Relaxed structures: InS

The amount of Bi in InS was varied, by putting it in place of one In atom in cells of 32, 16 and 8 atoms. In each cell the atoms and the lattice relaxed.

InS (Pnnm), relaxed in AM05 (VASP):
{"group": "Pnnm", "cell": {"a": 4.593, "b": 10.628, "c": 3.949}, "sites": [["In", "4g", 0.1238, 0.1197, 0], ["S", "4g", 0.0309, 0.6533, 0]]}

Bi substituting for In in InS (Pnnm), 6.25% Bi, relaxed in PBEsol (our DFT code):
32
Lattice="-8.1581 0.0167 0 4.079 -0.0083 7.9122 -0.0128 11.1787 0" pbc="T T T"
In -3.755 1.351 0
Bi -7.971 1.504 0
S -4.064 3.876 0
S -8.121 4.257 0
S -4.092 7.28 0
S -0.03 7.255 0
In -0.355 9.735 0
In -4.426 9.799 0
S -6.121 1.724 1.975
S -2.003 1.734 1.955
In -5.734 4.262 1.977
In -1.657 4.278 1.972
In -2.439 6.948 2.021
In -6.489 6.952 1.953
S -6.1 9.471 2.004
S -2.092 9.455 2.05
In 0.287 1.347 3.941
S -0.033 7.208 3.907
In -4.358 9.752 3.933
In -3.792 1.356 3.972
S -4.062 3.887 3.951
S 0.017 3.879 3.961
S -4.112 7.216 4.006
In -0.279 9.744 3.979
S -2.042 1.715 5.937
In -1.655 4.253 5.935
In 2.422 4.27 5.94
In 1.641 6.94 5.891
S 1.987 9.447 5.862
S -2.021 9.462 5.908
S 2.076 1.725 5.957
In -2.41 6.944 5.959

Bi substituting for In in InS (Pnnm), 6.25% Bi, relaxed in r2SCAN (our DFT code) (doubtful: it relaxed to a cell whose proportions differ from the given one's by over 8%):
32
Lattice="-8.9758 0.0385 0 4.4879 -0.0192 7.9681 -0.0442 11.0206 0" pbc="T T T"
In -3.952 1.308 0
Bi -8.655 1.526 0
S -4.642 3.768 0
S -0.214 4.179 0
S -8.831 7.222 0
S -4.37 7.228 0
In -0.469 9.604 0
In -5.015 9.688 0
S -6.9 1.74 1.987
S -2.343 1.757 1.965
In -6.206 4.224 1.992
In -1.769 4.261 2.012
In -7.26 6.844 1.974
In -2.825 6.858 2.04
S -6.575 9.299 2.006
S -2.161 9.286 2.014
S 0.092 7.181 3.926
In -3.981 1.305 3.951
In 0.507 1.286 4.017
S -4.646 3.771 3.978
S -0.158 3.752 3.99
S -4.396 7.2 4.042
In -0.537 9.645 3.962
In -5.024 9.664 4.006
In 1.663 6.839 5.928
S -2.412 1.721 5.981
S 2.145 1.738 6.003
In -1.718 4.205 5.976
In 2.719 4.242 5.956
In -2.772 6.825 5.994
S -2.087 9.279 5.962
S 2.327 9.267 5.954

Bi substituting for In in InS (Pnnm), 12.5% Bi, relaxed in PBEsol (our DFT code):
16
Lattice="-3.9526 0.014 -3.9309 3.9526 -0.014 -3.9309 0.0321 -11.5756 0" pbc="T T T"
S 2.003 -9.765 -5.888
In -1.713 -7.135 -5.886
In 1.756 -4.38 -5.902
S -1.967 -1.828 -5.898
In 0.073 -10.201 -3.931
Bi -3.882 -10.088 -3.931
S 0.044 -7.619 -3.931
S -3.89 -7.269 -3.931
S -0.016 -4.065 -3.931
S 3.928 -4.097 -3.931
In 3.907 -1.56 -3.931
In -0.065 -1.491 -3.931
S 2.003 -9.765 -1.974
In -1.713 -7.135 -1.976
In 1.756 -4.38 -1.96
S -1.967 -1.828 -1.963

Bi substituting for In in InS (Pnnm), 25% Bi, relaxed in PBEsol (our DFT code):
8
Lattice="0 0 3.9245 4.4502 0.5357 0 1.1533 11.1311 0" pbc="T T T"
Bi 0.217 0.968 0
S 0.918 3.9 0
S 5.094 7.735 0
In 4.323 10.117 0
S 3.07 2.307 1.962
In 3.85 4.814 1.962
In 2.287 7.127 1.962
S 2.656 9.699 1.962

Bi substituting for In in InS (Pnnm), 25% Bi, relaxed in AM05 (VASP) (doubtful: it relaxed to a cell whose proportions differ from the given one's by over 8%):
8
Lattice="0 0 3.9079 4.8191 0.6589 0 1.5675 11.0434 0" pbc="T T T"
Bi 4.942 1.546 0
S 1.011 3.79 0
S 1.055 7.175 0
In 4.873 10.136 0
S 3.407 2.436 1.954
In 4.368 4.902 1.954
In 2.683 7.14 1.954
S 3.209 9.684 1.954

Bi substituting for In in InS (Pnnm), 25% Bi, relaxed in r2SCAN (our DFT code) (doubtful: it relaxed to a cell whose proportions differ from the given one's by over 8%):
8
Lattice="0 0 3.9237 4.8128 0.6207 0 1.4535 11.184 0" pbc="T T T"
Bi 4.908 1.521 0
S 0.95 3.886 0
S 0.987 7.298 0
In 4.782 10.213 0
S 3.383 2.42 1.962
In 4.298 4.935 1.962
In 2.614 7.193 1.962
S 3.144 9.754 1.962

Bi substituting for In in InS (Pnnm), 25% Bi, relaxed in HSE06 (our DFT code) (doubtful: it relaxed to a cell whose proportions differ from the given one's by over 8%):
8
Lattice="0 0 3.8966 4.9888 0.6869 0 1.6729 11.1157 0" pbc="T T T"
Bi 5.02 1.544 0
S 1.006 3.818 0
S 1.201 7.27 0
In 5.065 10.195 0
S 3.54 2.489 1.948
In 4.559 4.971 1.948
In 2.827 7.191 1.948
S 3.428 9.733 1.948
